Relaxed structures: SnPtSe4

Biaxial strain was applied to a sheet of SnPtSe4 in its plane. Positive strain is tensile. Only the atoms relaxed in the strained cells.

A sheet of SnPtSe4, relaxed in PBE (VASP):
6
Lattice="6.5885 0 0 0 3.8127 0 0 0 15.9488" pbc="T T F"
Se 2.043 0 6.465
Se 5.636 1.906 6.59
Pt 0 0 7.974
Sn 3.294 1.906 7.974
Se 0.952 1.906 9.359
Se 4.546 0 9.484

A sheet of SnPtSe4, -3% biaxial strain in its plane, relaxed in PBE (VASP):
6
Lattice="6.3912 0 0 0 3.6982 0 0 0 15.9488" pbc="T T F"
Se 1.993 0 6.416
Se 5.455 1.849 6.54
Pt 0 0 7.974
Sn 3.196 1.849 7.974
Se 0.936 1.849 9.409
Se 4.398 0 9.533

A sheet of SnPtSe4, -1.5% biaxial strain in its plane, relaxed in PBE (VASP):
6
Lattice="6.49 0 0 0 3.7554 0 0 0 15.9488" pbc="T T F"
Se 2.018 0 6.44
Se 5.545 1.878 6.566
Pt 0 0 7.974
Sn 3.245 1.878 7.974
Se 0.945 1.878 9.383
Se 4.472 0 9.509

A sheet of SnPtSe4, +1.5% biaxial strain in its plane, relaxed in PBE (VASP):
6
Lattice="6.6876 0 0 0 3.8698 0 0 0 15.9488" pbc="T T F"
Se 2.067 0 6.489
Se 5.728 1.935 6.612
Pt 0 0 7.974
Sn 3.344 1.935 7.974
Se 0.96 1.935 9.337
Se 4.62 0 9.46

A sheet of SnPtSe4, +3% biaxial strain in its plane, relaxed in PBE (VASP):
6
Lattice="6.7865 0 0 0 3.927 0 0 0 15.9488" pbc="T T F"
Se 2.092 0 6.514
Se 5.82 1.963 6.634
Pt 0 0 7.974
Sn 3.393 1.963 7.974
Se 0.966 1.963 9.315
Se 4.694 0 9.435
